Relaxed structures: In3P2Sb

In In3P2Sb, one Sb atom in 4 was replaced by S, Se or Te. All runs used one cell of 24 atoms, in which the atoms and the lattice relaxed.

S substituting for Sb in In3P2Sb (P3m1), 1 in 4, relaxed in r2SCAN (VASP):
{"group": "P3m1", "cell": {"a": 8.622, "c": 10.55}, "sites": [["In", "1a", 0, 0, 0.3227], ["In", "1b", "1/3", "2/3", 0.6967], ["In", "1c", "2/3", "1/3", 0.9901], ["In", "3d", 0.1648, 0.3297, 0.0028], ["In", "3d", 0.3259, 0.163, 0.682], ["In", "3d", 0.5008, 0.0015, 0.3109], ["P", "1b", "1/3", "2/3", 0.937], ["P", "1c", "2/3", "1/3", 0.2354], ["P", "3d", 0.1651, 0.3302, 0.2469], ["P", "3d", 0.3287, 0.1644, 0.9234], ["S", "1a", 0, 0, 0.5849], ["Sb", "3d", 0.0054, 0.5027, 0.5785]]}

Se substituting for Sb in In3P2Sb (P3m1), 1 in 4, relaxed in r2SCAN (VASP):
{"group": "P3m1", "cell": {"a": 8.646, "c": 10.601}, "sites": [["In", "1a", 0, 0, 0.3141], ["In", "1b", "1/3", "2/3", 0.6956], ["In", "1c", "2/3", "1/3", 0.9935], ["In", "3d", 0.1655, 0.331, 0.0018], ["In", "3d", 0.334, 0.167, 0.6855], ["In", "3d", 0.5008, 0.0016, 0.3112], ["P", "1b", "1/3", "2/3", 0.9347], ["P", "1c", "2/3", "1/3", 0.2373], ["P", "3d", 0.166, 0.332, 0.245], ["P", "3d", 0.3301, 0.165, 0.9254], ["Sb", "3d", 0.0054, 0.5027, 0.5784], ["Se", "1a", 0, 0, 0.5828]]}

Se substituting for Sb in In3P2Sb (P3m1), 1 in 4, relaxed in PBEsol (VASP):
{"group": "P3m1", "cell": {"a": 8.601, "c": 10.544}, "sites": [["In", "1a", 0, 0, 0.3151], ["In", "1b", "1/3", "2/3", 0.6969], ["In", "1c", "2/3", "1/3", 0.9929], ["In", "3d", 0.1653, 0.3305, 0.0019], ["In", "3d", 0.3341, 0.1671, 0.6852], ["In", "3d", 0.5008, 0.0016, 0.3108], ["P", "1b", "1/3", "2/3", 0.9361], ["P", "1c", "2/3", "1/3", 0.2371], ["P", "3d", 0.1659, 0.3319, 0.2452], ["P", "3d", 0.3302, 0.1651, 0.9254], ["Sb", "3d", 0.0062, 0.5031, 0.5779], ["Se", "1a", 0, 0, 0.5825]]}

Te substituting for Sb in In3P2Sb (P3m1), 1 in 4, relaxed in r2SCAN (VASP):
{"group": "P3m1", "cell": {"a": 8.688, "c": 10.687}, "sites": [["In", "1a", 0, 0, 0.301], ["In", "1b", "1/3", "2/3", 0.6936], ["In", "1c", "2/3", "1/3", 0.999], ["In", "3d", 0.1667, 0.3335, 0.0005], ["In", "3d", 0.3462, 0.1731, 0.691], ["In", "3d", 0.5008, 0.0016, 0.3113], ["P", "1b", "1/3", "2/3", 0.931], ["P", "1c", "2/3", "1/3", 0.2401], ["P", "3d", 0.1673, 0.3346, 0.2421], ["P", "3d", 0.332, 0.166, 0.9286], ["Sb", "3d", 0.0052, 0.5026, 0.5783], ["Te", "1a", 0, 0, 0.5801]]}

Te substituting for Sb in In3P2Sb (P3m1), 1 in 4, relaxed in PBEsol (VASP):
{"group": "P3m1", "cell": {"a": 8.638, "c": 10.624}, "sites": [["In", "1a", 0, 0, 0.3018], ["In", "1b", "1/3", "2/3", 0.6949], ["In", "1c", "2/3", "1/3", 0.9982], ["In", "3d", 0.1664, 0.3328, 0.0005], ["In", "3d", 0.3465, 0.1732, 0.6907], ["In", "3d", 0.5008, 0.0015, 0.3111], ["P", "1b", "1/3", "2/3", 0.9324], ["P", "1c", "2/3", "1/3", 0.2399], ["P", "3d", 0.1673, 0.3346, 0.2423], ["P", "3d", 0.332, 0.166, 0.9287], ["Sb", "3d", 0.006, 0.503, 0.5776], ["Te", "1a", 0, 0, 0.5797]]}
